CdHg2Se3 (P-3m1)

CdHg2Se3 was built from PbHg2Se3 (P-3m1; itself made from PbSn2Se3 by substitution) by replacing Pb by Cd.

Structure relaxed by r2SCAN in the program VASP. Also run on that structure: the hybrid HSE06 (VASP). Relaxed separately: PBEsol (GPAW) and the machine-learned potential PET-OMAD-S.

Computing times, on virtual CPUs of a shared Intel Xeon server
Method | k-points | One run
r2SCAN (VASP) | 10×10×4 | not given
PBEsol (GPAW) | 10×10×4 | 2.3 min on 2 CPUs
revTPSS (VASP) | 10×10×4 | not given
MS1 (VASP) | 10×10×4 | not given
HSE06 (VASP) | 8×8×4 | not given
M06-SX (VASP) | 8×8×4 | not given
PET-OMAD-S | n/a | under 1 s on 1 CPU
One run is the wall time to compute the 6-atom cell from scratch, at fixed geometry with those k-points, plus any analysis of its bands, orbitals and charges, which differs between methods. HSE06 (VASP) takes its exact exchange from every second k-point along each axis. M06-SX (VASP) takes its exact exchange from every second k-point along each axis.

A machine-learned potential finds that this structure, once disturbed, distorts and gains at least 115 meV per atom. HSE06 tends to make a metal's bands too wide and its moments too large, so a GGA is often nearer to measurement. The density of states is a broadened average over interpolated bands, and can be 20% or more from the value at the Fermi level itself.

The crystal is trigonal (P-3m1). Its primitive cell in extended XYZ format, in Å:
6
Lattice="4.0529 0 0 -2.0264 3.5099 0 0 0 9.9491" pbc="T T T"
Se 0 2.34 1.614
Se 2.026 1.17 8.335
Se 0 0 4.975
Hg 0 2.34 6.634
Hg 2.026 1.17 3.315
Cd 0 0 0

Property | Method and value
Formation energy (eV/atom) | r2SCAN gives −0.267, PBEsol gives −0.236, PET-OMAD-S gives −0.222
Volume per atom (Å³) | r2SCAN gives 23.59, PBEsol gives 22.75, PET-OMAD-S gives 22.63
Density of states at E_F (states/eV per atom) | r2SCAN gives 0.43, HSE06 gives 0.32, PBEsol gives 0.43

It has no band gap in r2SCAN, and the states at the Fermi level are mainly Se p. It has none in HSE06 or M06-SX either.

At 0 K, PET-OMAD-S finds it unstable against strain.